Orthorhombic Ba2SrAg12 from first principles

Ba2SrAg12 was built from SrAg4 (I4/mmm) by replacing 66.7% of the Sr by Ba in an ordered pattern.

How was it computed?
The geometry is from PBEsol (VASP, 520 eV cutoff) under symmetry constraints. Values from the machine-learned potential MACE-MPA-0 and r2SCAN (VASP) follow a separate relaxation.

Computing times, on virtual CPUs of a shared AMD EPYC server
Method | k-points | One run
PBEsol (VASP) | 6×6×6 | 3.5 min on 16 CPUs
r2SCAN (VASP) | 6×6×6 | 6.3 min on 16 CPUs
MACE-MPA-0 | n/a | under 1 s on 1 CPU
One run is the wall time to compute the 15-atom cell from scratch, at fixed geometry with those k-points, plus any analysis of its bands, orbitals and charges, which differs between methods.

The density of states is a broadened average over interpolated bands, and can be 20% or more from the value at the Fermi level itself.

Where are the atoms?
The crystal is orthorhombic (Fmmm). Its primitive cell in POSCAR format:
Ba2SrAg12
1.0
0 4.473 -4.473
-5.8375 -2.2365 2.2365
0 4.4577 8.9308
Ba Sr Ag
2 1 12
Direct
0.9999 0 0.9998
0.3334 0 0.6668
0.6667 0 0.3333
0.4167 0.5 0.8333
0.7478 0.5 0.4957
0.0855 0.5 0.171
0.9167 0.5 0.8333
0.2478 0.5 0.4957
0.5855 0.5 0.171
0.9462 0.23 0.6625
0.2796 0.2259 0.3333
0.6171 0.23 0.0042
0.3871 0.77 0.0042
0.7163 0.77 0.6625
0.0537 0.7741 0.3333

What does the calculation predict?
Property | PBEsol | MACE-MPA-0 | r2SCAN
Formation energy (eV/atom) | −0.104 | −0.154 | n/a
Volume per atom (Å³) | 23.31 | 25.46 | 24.44
Bulk modulus (GPa) | n/a | 41 | n/a
Density of states within 0.4 eV of E_F (states/eV per atom) | 0.35 | n/a | 0.31

It has no band gap in PBEsol, and the states at the Fermi level are mainly Ag p, Ag d and Ag s.

What is known of its stability?
At 0 K, MACE-MPA-0 finds it unstable, with imaginary vibration in a supercell of 60 atoms (down to 25i cm⁻¹). Its PBEsol energy of mixing from SrAg4 and BaAg4 in the I4/mmm structure is +4 meV/atom.